Relaxed structures: LaYRhCu

The outermost plane of La on both faces of a (110) film of LaYRhCu was replaced by Sc, Ce or Pr. The film has 16 atoms in its cell. They relaxed, at the in-plane lattice that an earlier step gave it.

A (110) film of LaYRhCu, about 10 Å thick, relaxed in PBEsol (VASP):
16
Lattice="6.9731 0 0 0 4.9307 0 0 0 20.3903" pbc="T T F"
La 3.537 2.465 6.21
Y 0.011 2.465 6.488
Cu 1.614 0 6.745
Rh 5.376 0 6.948
Rh 1.872 2.465 8.509
Cu 5.096 2.465 8.619
Y 3.441 0 8.908
La 6.945 0 9.111
La 3.459 2.465 11.279
Y 6.927 2.465 11.482
Cu 1.609 0 11.772
Rh 5.358 0 11.881
Rh 1.889 2.465 13.442
Cu 5.101 2.465 13.645
Y 3.498 0 13.902
La 0.051 0 14.18

A (110) film of LaYRhCu, about 10 Å thick, relaxed in PBEsol+U (our DFT code):
16
Lattice="6.9731 0 0 0 4.9307 0 0 0 20.3903" pbc="T T F"
La 3.533 2.465 6.211
Y 0.011 2.465 6.49
Cu 1.613 0 6.753
Rh 5.382 0 6.956
Rh 1.878 2.465 8.503
Cu 5.09 2.465 8.615
Y 3.442 0 8.912
La 6.943 0 9.111
La 3.457 2.465 11.279
Y 6.929 2.465 11.478
Cu 1.604 0 11.775
Rh 5.364 0 11.887
Rh 1.895 2.465 13.434
Cu 5.1 2.465 13.638
Y 3.498 0 13.901
La 0.047 0 14.179

A (110) film of LaYRhCu, about 10 Å thick, with Sc for the outermost La, relaxed in PBEsol (VASP):
16
Lattice="6.9731 0 0 0 4.9307 0 0 0 20.9663" pbc="T T F"
Y 6.902 2.465 6.717
Sc 3.518 2.465 6.917
Cu 1.993 0 7.051
Rh 5.104 0 7.243
Rh 1.798 2.465 8.79
Cu 5.127 2.465 8.953
La 6.957 0 9.225
Y 3.467 0 9.369
Y 6.954 2.465 11.597
La 3.471 2.465 11.741
Cu 1.64 0 12.013
Rh 5.285 0 12.177
Rh 1.618 2.465 13.723
Cu 5.48 2.465 13.915
Sc 0.031 0 14.049
Y 3.415 0 14.25

A (110) film of LaYRhCu, about 10 Å thick, with Sc for the outermost La, relaxed in PBEsol+U (our DFT code):
16
Lattice="6.9731 0 0 0 4.9307 0 0 0 20.9663" pbc="T T F"
Y 6.903 2.465 6.717
Sc 3.515 2.465 6.921
Cu 1.996 0 7.059
Rh 5.104 0 7.249
Rh 1.8 2.465 8.78
Cu 5.125 2.465 8.951
La 6.954 0 9.223
Y 3.467 0 9.375
Y 6.954 2.465 11.591
La 3.468 2.465 11.743
Cu 1.639 0 12.016
Rh 5.287 0 12.186
Rh 1.617 2.465 13.717
Cu 5.483 2.465 13.907
Sc 0.028 0 14.046
Y 3.417 0 14.249

A (110) film of LaYRhCu, about 10 Å thick, with Pr for the outermost La, spin-polarized, relaxed in PBEsol (VASP):
16
Lattice="6.9731 0 0 0 4.9307 0 0 0 20.9663" pbc="T T F"
Pr 3.531 2.465 6.57
Y 6.972 2.465 6.76
Cu 1.646 0 7.034
Rh 5.355 0 7.24
Rh 1.864 2.465 8.8
Cu 5.106 2.465 8.928
Y 3.443 0 9.217
La 6.948 0 9.375
La 3.462 2.465 11.591
Y 6.93 2.465 11.749
Cu 1.619 0 12.038
Rh 5.351 0 12.166
Rh 1.868 2.465 13.726
Cu 5.133 2.465 13.932
Y 3.485 0 14.206
Pr 0.045 0 14.396
